HgMnH6 (C2/m)

This crystal was modelled from HgTcF6 (C2/m) by replacing Tc by Mn, then replacing F by H.

Method
r2SCAN+rVV10: meta-GGA DFT (VASP), gave the structure
rev-vdW-DF2: plane-wave DFT (VASP), relaxed for itself

Computing times, on virtual CPUs of a shared Intel Xeon server
Method | k-points | One run
r2SCAN+rVV10 (VASP) | 8×8×7 | not given
rev-vdW-DF2 (VASP) | 8×8×7 | not given
SCAN+rVV10 (VASP) | 8×8×7 | not given
HSE06 (VASP) | 5×5×4 | not given
PBEsol+DMFT (w2dynamics) | 8×8×8 | 6.9 min on 8 CPUs
One run is the wall time to compute the 8-atom cell from scratch, at fixed geometry with those k-points, plus any analysis of its bands, orbitals and charges, which differs between methods. DMFT's k-points and times are for primitive cells, which can have fewer atoms, and one run covers its bands and all the iterations of its loop.

The cell's proportions changed by 34% as it relaxed. A machine-learned potential finds that this structure, once disturbed, distorts and gains at least 209 meV per atom. r2SCAN+rVV10 tends to overstate a metal's moments. The formation energy's elemental references include antiferromagnetic fcc Mn. The density of states is a broadened average over interpolated bands, and can be 20% or more from the value at the Fermi level itself. The spins were started parallel, and another order may lie lower.

Properties
Property | Method and value
Formation energy (eV/atom) | r2SCAN+rVV10 gives 0.390, rev-vdW-DF2 gives 0.472
Spin moment per atom (μB) | r2SCAN+rVV10 gives 0.38, rev-vdW-DF2 gives 0.35
Volume per atom (Å³) | r2SCAN+rVV10 gives 10.10, rev-vdW-DF2 gives 10.16
Density of states at E_F (states/eV per atom) | r2SCAN+rVV10 gives 0.08, rev-vdW-DF2 gives 0.15

It has no band gap in r2SCAN+rVV10, and the states at the Fermi level are mainly Mn d and H s. Dynamical mean-field theory (PBEsol+DMFT in w2dynamics; U = 6.8 eV and J = 0.76 eV on Mn d) describes the paramagnet at 600 K. Such results depend on U and J. The paramagnet is a bad metal with frozen moments, and no quasiparticles at the Fermi level. It has unscreened d moments of up to 3.3 μB.

Stability
In r2SCAN+rVV10 it is unstable against its elements.

Structure
The crystal is monoclinic (C2/m). Its primitive cell in extended XYZ format, in Å:
8
Lattice="0.5466 -4.0523 2.2085 0.5466 4.0523 2.2085 -4.5413 0 -0.1132" pbc="T T T"
H -0.445 0 3.21
H -3.004 0 1.094
H -0.97 -1.207 1.283
H -2.478 1.207 3.02
H -2.478 -1.207 3.02
H -0.97 1.207 1.283
Mn -1.724 0 2.152
Hg 0 0 0